MoCo3GeSi3 (R3)

The starting structure is that of CoSi (P2_13), with 1/4 of the Co replaced by Mo and 1/4 of the Si replaced by Ge in one ordered arrangement.

How was it computed?
Structure relaxed by PBEsol in the program Quantum ESPRESSO. Relaxed separately: the machine-learned potential PET-OMat-S and PBE (VASP).

Computing times, on virtual CPUs of a shared server
Method | k-points | One run
PBEsol (Quantum ESPRESSO) | 9×9×9 | 2 min on 8 CPUs
PBE (VASP) | 9×9×9 | not given
LAK (VASP) | 9×9×9 | not given
PET-OMat-S | n/a | under 1 s on 1 CPU
One run is the wall time to compute the 8-atom cell from scratch, at fixed geometry with those k-points, plus any analysis of its bands, orbitals and charges, which differs between methods.

The density of states is a broadened average over interpolated bands, and can be 20% or more from the value at the Fermi level itself. The properties listed below are for a state with no moment on Co. A review of the runs doubts the density of states from LAK (VASP), as the average over energy may be far from the value at the Fermi level itself, and can even change the other way.

What does the calculation predict?
Formation energy (eV/atom): PBEsol gives −0.411, PET-OMat-S gives −0.345, PBE gives −0.341
Volume per atom (Å³): PBEsol gives 12.01, PET-OMat-S gives 12.47, PBE gives 12.45
Bulk modulus (GPa): PET-OMat-S gives 171
Density of states at E_F (states/eV per atom): PBEsol gives 0.74, PBE gives 0.77

It has no band gap in PBEsol, and the states at the Fermi level are mainly Co d.

What is known of its stability?
At 0 K, PET-OMat-S finds no imaginary vibration in a supercell of 64 atoms.

Where are the atoms?
The crystal is trigonal (R3). Its primitive cell in POSCAR format:
MoCo3GeSi3
1.0
3.1982 1.8465 2.7117
-3.1982 1.8465 2.7117
0 -3.693 2.7117
Si Co Ge Mo
3 3 1 1
Direct
0.173 0.3489 0.6463
0.3489 0.6463 0.173
0.6463 0.173 0.3489
0.8573 0.6316 0.3698
0.6316 0.3698 0.8573
0.3698 0.8573 0.6316
0.8358 0.8358 0.8358
0.1373 0.1373 0.1373